Computed properties of In4S3Se3 (R32)

The starting structure is that of In2S3 (R-3c), with half of the S replaced by Se in one ordered arrangement.

PBE: plane-wave DFT, gave the structure
PET-MAD-S 1.6: machine-learned potential, relaxed for itself
r2SCAN: meta-GGA DFT, relaxed for itself

Computing times, on virtual CPUs of a shared Intel Xeon (Granite Rapids) server
Method | k-points | One run
PBE | 5×5×5 | 2 min on 1 CPU
r2SCAN | 5×5×5 | 42 s on 1 CPU
PET-MAD-S 1.6 | n/a | under 1 s on 1 CPU
One run is the wall time to compute the 10-atom cell from scratch, at fixed geometry with those k-points, plus any analysis of its bands, orbitals and charges, which differs between methods.

The formation energy's elemental references include the S8 molecule.

The crystal is trigonal (R32). Its primitive cell in JSON:
{"lattice_angstrom": [[0.0, 6.1319, 3.947], [3.4182, 6.1319, -1.9735], [-3.4182, 6.1319, -1.9735]], "species": ["S", "S", "S", "Se", "Se", "Se", "In", "In", "In", "In"], "fractional": [[0.7981, 0.5, 0.2019], [0.5, 0.2019, 0.7981], [0.2019, 0.7981, 0.5], [0.7034, 0.0, 0.2966], [0.2966, 0.7034, 0.0], [0.0, 0.2966, 0.7034], [0.601, 0.601, 0.601], [0.399, 0.399, 0.399], [0.8908, 0.8908, 0.8908], [0.1092, 0.1092, 0.1092]]}

Property | Method and value
Band gap (eV) | PBE gives 0.00, r2SCAN gives 0.24
Formation energy (eV/atom) | PBE gives −0.488, PET-MAD-S 1.6 gives −0.688, r2SCAN gives −0.694
Volume per atom (Å³) | PBE gives 24.82, PET-MAD-S 1.6 gives 23.97, r2SCAN gives 24.04
Bulk modulus (GPa) | PBE gives 62, PET-MAD-S 1.6 gives 72, r2SCAN gives 74
Shear modulus (GPa) | PET-MAD-S 1.6 gives 22, r2SCAN gives 23

It has no band gap in PBE.

At 0 K, PBE finds no imaginary vibration at the zone centre.